Trigonal Sc4Sb2AsP from first principles

This crystal was derived from Hf4Sb2AsP (P-3m1) by replacing Hf by Sc.

r2SCAN: meta-GGA DFT, gave the structure
PBEsol: plane-wave DFT, relaxed for itself
SevenNet-0: machine-learned potential, relaxed for itself
HISS: hybrid DFT, relaxed for itself

Computing times, on virtual CPUs of a shared Intel Xeon server
Method | k-points | One run
r2SCAN | 11×11×3 | 2.2 min on 1 CPU
PBEsol | 11×11×3 | 1.7 min on 1 CPU
HISS | 9×9×3 | 97 s on 6 CPUs
HSE06 | 9×9×3 | 88 s on 6 CPUs
SevenNet-0 | n/a | under 1 s on 1 CPU
One run is the wall time to compute the 8-atom cell from scratch, at fixed geometry with those k-points, plus any analysis of its bands, orbitals and charges, which differs between methods.

The formation energy's elemental references include orthorhombic P. HISS tends to make a metal's bands too wide and its moments too large, so a GGA is often nearer to measurement. HISS is a doubly range-separated hybrid on PBE, with exact exchange only at middle range. The density of states is a broadened average over interpolated bands, and can be 20% or more from the value at the Fermi level itself.

Property | Method and value
Formation energy (eV/atom) | r2SCAN gives −1.384, PBEsol gives −1.226, SevenNet-0 gives −1.226
Volume per atom (Å³) | r2SCAN gives 22.51, PBEsol gives 21.65, SevenNet-0 gives 22.45, HISS gives 22.38
Bulk modulus (GPa) | r2SCAN gives 83, PBEsol gives 84, SevenNet-0 gives 76
Density of states at E_F (states/eV per atom) | r2SCAN gives 0.21, PBEsol gives 0.33, HISS gives 0.12
Shear modulus (GPa) | r2SCAN gives 51, PBEsol gives 44, SevenNet-0 gives 23
Debye temperature from elasticity (K) | r2SCAN gives 380, PBEsol gives 352, SevenNet-0 gives 258
Highest phonon at Γ (cm⁻¹) | PBEsol gives 296, SevenNet-0 gives 267

It has no band gap in r2SCAN, and the states at the Fermi level are mainly Sc d and Sb p. It has none in HISS or HSE06 either.

At 0 K, PBEsol finds no imaginary vibration at the zone centre.

The crystal is trigonal (P-3m1). Its primitive cell in extended XYZ format, in Å:
8
Lattice="3.9586 0 0 -1.9793 3.4283 0 0 0 13.2718" pbc="T T T"
P 0 0 6.636
As 0 0 0
Sb 0 2.286 9.918
Sb 1.979 1.143 3.354
Sc 0 2.286 1.523
Sc 1.979 1.143 11.749
Sc 0 2.286 5.2
Sc 1.979 1.143 8.072